Relaxed structures: SrYAu2Zn2

In SrYAu2Zn2, every Zn atom was replaced by Cu or Ga. Each began in the structure of SrYAu2Zn2, and the atoms and the lattice relaxed within its symmetry.

SrYAu2Zn2 (P-3m1), relaxed in BEEF-vdW (VASP):
{"group": "P-3m1", "cell": {"a": 4.655, "c": 7.637}, "sites": [["Au", "2d", "1/3", "2/3", 0.2901], ["Sr", "1a", 0, 0, 0], ["Y", "1b", 0, 0, 0.5], ["Zn", "2d", "1/3", "2/3", 0.7123]]}

SrYAu2Zn2 (P-3m1), relaxed in LDA (SIESTA):
{"group": "P-3m1", "cell": {"a": 4.508, "c": 7.199}, "sites": [["Au", "2d", "1/3", "2/3", 0.2947], ["Sr", "1a", 0, 0, 0], ["Y", "1b", 0, 0, 0.5], ["Zn", "2d", "1/3", "2/3", 0.7057]]}

SrYAu2Cu2 (P-3m1), relaxed in PBEsol (our DFT code):
{"group": "P-3m1", "cell": {"a": 4.439, "c": 7.501}, "sites": [["Au", "2d", "1/3", "2/3", 0.2865], ["Cu", "2d", "1/3", "2/3", 0.7045], ["Sr", "1a", 0, 0, 0], ["Y", "1b", 0, 0, 0.5]]}

SrYAu2Cu2 (P-3m1), relaxed in LDA (SIESTA):
{"group": "P-3m1", "cell": {"a": 4.405, "c": 7.31}, "sites": [["Au", "2d", "1/3", "2/3", 0.2881], ["Cu", "2d", "1/3", "2/3", 0.7008], ["Sr", "1a", 0, 0, 0], ["Y", "1b", 0, 0, 0.5]]}

SrYAu2Ga2 (P-3m1), relaxed in BEEF-vdW (VASP):
{"group": "P-3m1", "cell": {"a": 4.667, "c": 7.559}, "sites": [["Au", "2d", "1/3", "2/3", 0.2932], ["Ga", "2d", "1/3", "2/3", 0.7072], ["Sr", "1a", 0, 0, 0], ["Y", "1b", 0, 0, 0.5]]}

SrYAu2Ga2 (P-3m1), relaxed in LDA (SIESTA):
{"group": "P-3m1", "cell": {"a": 4.528, "c": 7.287}, "sites": [["Au", "2d", "1/3", "2/3", 0.2938], ["Ga", "2d", "1/3", "2/3", 0.708], ["Sr", "1a", 0, 0, 0], ["Y", "1b", 0, 0, 0.5]]}
